Relaxed structures: PtNi7

In PtNi7, every Ni atom was replaced by Mn or Co. Each began in the structure of PtNi7, and the atoms and the lattice relaxed within its symmetry.

PtCo7 (P-6m2), spin-polarized, relaxed in PBEsol:
{"group": "P-6m2", "cell": {"a": 5.034, "c": 4.035}, "sites": [["Co", "1e", "2/3", "1/3", 0], ["Co", "3j", 0.1732, 0.3465, 0], ["Co", "3k", 0.0005, 0.5003, 0.5], ["Pt", "1b", 0, 0, 0.5]]}

PtMn7 (P-6m2), held on the lattice of PtNi7, spin-polarized, relaxed in PBEsol:
{"group": "P-6m2", "cell": {"a": 5.003, "c": 4.095}, "sites": [["Mn", "1e", "2/3", "1/3", 0], ["Mn", "3j", 0.1748, 0.3497, 0], ["Mn", "3k", 0.008, 0.504, 0.5], ["Pt", "1b", 0, 0, 0.5]]}
